Relaxed structures: Ge3Sn

Films of Ge3Sn with (11-20) faces were cut to different thicknesses. Hydrogen caps every broken bond. The in-plane lattice was held at the bulk's, and all atoms relaxed.

The (11-20) surface of Ge3Sn (P3m1), 4.2 Å film, hydrogen-capped, relaxed in r2SCAN:
16
Lattice="6.889 0 0 0 7.2097 0 0 0 17.8819" pbc="T T F"
H 0.026 5.123 6.458
H 3.529 1.796 6.715
H 0.118 1.999 6.677
H 3.257 5.422 6.734
Ge 0.55 1.196 7.913
Sn 6.446 5.994 7.865
Ge 2.991 1.153 8.005
Ge 3.821 6.068 8.011
Ge 3.821 2.463 9.871
Ge 2.991 4.758 9.877
Sn 6.446 2.389 10.017
Ge 0.55 4.801 9.969
H 3.257 1.817 11.148
H 3.529 5.401 11.166
H 0.118 5.604 11.205
H 0.026 1.518 11.424

The (11-20) surface of Ge3Sn (P3m1), 6.2 Å film, hydrogen-capped, relaxed in r2SCAN:
20
Lattice="6.889 0 0 0 7.2097 0 0 0 19.9581" pbc="T T F"
H 6.88 5.1 6.442
H 0.16 2.001 6.611
H 3.571 1.796 6.769
H 3.224 5.424 6.776
Sn 6.44 5.998 7.844
Ge 0.549 1.201 7.865
Ge 2.993 1.162 8.048
Ge 3.81 6.056 8.053
Ge 3.801 2.433 9.979
Sn 6.457 2.398 9.979
Ge 0.526 4.83 9.979
Ge 2.993 4.784 9.979
Ge 2.993 1.162 11.91
Ge 3.81 6.056 11.905
Ge 0.549 1.201 12.093
Sn 6.44 5.998 12.114
H 3.571 1.796 13.189
H 3.224 5.424 13.182
H 0.16 2.001 13.347
H 6.88 5.1 13.516

The (11-20) surface of Ge3Sn (P3m1), 8.3 Å film, hydrogen-capped, relaxed in r2SCAN:
24
Lattice="6.889 0 0 0 7.2097 0 0 0 22.0342" pbc="T T F"
H 6.844 5.109 6.387
H 0.191 2.007 6.587
H 3.595 1.799 6.813
H 3.198 5.418 6.822
Ge 0.552 1.198 7.844
Sn 6.441 5.997 7.808
Ge 2.992 1.158 8.079
Ge 3.816 6.053 8.083
Ge 0.528 4.824 9.939
Ge 3.793 2.419 10.024
Sn 6.455 2.395 9.958
Ge 3 4.792 10.021
Ge 3 1.187 12.013
Ge 3.793 6.024 12.01
Ge 0.528 1.219 12.095
Sn 6.455 6 12.076
Ge 3.816 2.449 13.951
Ge 2.992 4.763 13.956
Sn 6.441 2.392 14.226
Ge 0.552 4.803 14.19
H 3.198 1.813 15.213
H 3.595 5.403 15.221
H 0.191 5.612 15.447
H 6.844 1.505 15.647
